Au2PCl (R3m)

Au2PCl was built from Ag2PCl (R3m; itself made from AgSe by substitution) by replacing Ag by Au.

How was it computed?
The geometry is from PBEsol (VASP, 520 eV cutoff) under symmetry constraints. Single-point runs followed with LAK (VASP).

Computing times, on virtual CPUs of a shared Intel Xeon (Granite Rapids) server
Method | k-points | One run
PBEsol (VASP) | 11×11×11 | 2.1 min on 1 CPU
LAK (VASP) | 11×11×11 | 6.7 min on 2 CPUs
One run is the wall time to compute the 4-atom cell from scratch, at fixed geometry with those k-points, plus any analysis of its bands, orbitals and charges, which differs between methods.

A machine-learned potential finds that this structure, once disturbed, distorts and gains at least 89 meV per atom. The density of states is a broadened average over interpolated bands, and can be 20% or more from the value at the Fermi level itself. The formation energy's elemental references include orthorhombic P. The Fermi velocity is from interpolated bands, which at times puts it 10 to 20% too low.

What does the calculation predict?
Property | Method and value
Formation energy (eV/atom) | PBEsol gives 0.049
Volume per atom (Å³) | PBEsol gives 21.56
Density of states at E_F (states/eV per atom) | PBEsol gives 0.30, LAK gives 0.26
Mean Fermi velocity (10⁵ m/s) | PBEsol gives 5.7, LAK gives 6.3

It has no band gap in PBEsol, and the states at the Fermi level are mainly Au d and P p. The machine-learned potential SevenNet-l3i5 has no result, as it relaxes the crystal to another structure.

What is known of its stability?
At 0 K, local-orbital PBEsol in the program SIESTA finds a vibration that is very soft or unstable. In PBEsol it is unstable against its elements.

Where are the atoms?
The crystal is trigonal (R3m). Its primitive cell in extended XYZ format, in Å:
4
Lattice="1.8118 3.1382 0 -1.8118 3.1382 0 0 -2.0921 7.5819" pbc="T T T"
P 0 4.184 4.891
Cl 0 2.092 1.27
Au 0 4.184 7.1
Au 0 2.092 3.799